ZnPtAs2 (R3m)

ZnPtAs2 was derived from ZnRuAs2 (R3m; itself made from InP by substitution) by replacing Ru by Pt.

Method
PBEsol: plane-wave DFT (Quantum ESPRESSO), gave the structure
MACE-MPA-0: machine-learned potential, relaxed for itself
optB88-vdW: plane-wave DFT (VASP), relaxed for itself

Computing times, on virtual CPUs of a shared server
Method | k-points | One run
PBEsol (Quantum ESPRESSO) | 11×11×11 | 2 min on 6 CPUs
optB88-vdW (VASP) | 11×11×11 | not given
LAK (VASP) | 11×11×11 | not given
MACE-MPA-0 | n/a | under 1 s on 1 CPU
One run is the wall time to compute the 4-atom cell from scratch, at fixed geometry with those k-points, plus any analysis of its bands, orbitals and charges, which differs between methods.

The density of states is a broadened average over interpolated bands, and can be 20% or more from the value at the Fermi level itself. The Fermi velocity is from interpolated bands, which at times puts it 10 to 20% too low.

Properties
Formation energy (eV/atom): PBEsol gives 0.034, MACE-MPA-0 gives −0.070, optB88-vdW gives −0.026
Volume per atom (Å³): PBEsol gives 21.56, MACE-MPA-0 gives 23.16, optB88-vdW gives 22.63
Density of states at E_F (states/eV per atom): PBEsol gives 0.50, optB88-vdW gives 0.54
Mean Fermi velocity (10⁵ m/s): PBEsol gives 6.0, optB88-vdW gives 5.6

It has no band gap in PBEsol, and the states at the Fermi level are mainly As p and Pt d.

Stability
At 0 K, MACE-MPA-0 finds almost no stiffness against one strain. In PBEsol it is unstable against its elements.

Structure
The crystal is trigonal (R3m). Its primitive cell in fractional coordinates:
a, b, c = 4.024, 4.024, 6.572 Å; α, β, γ = 107.83°, 107.83°, 60°
Zn 0.507 0.507 0.521
As 0.8717 0.8717 0.6152
As 0.3698 0.3698 0.1094
Pt 0.0015 0.0015 0.0044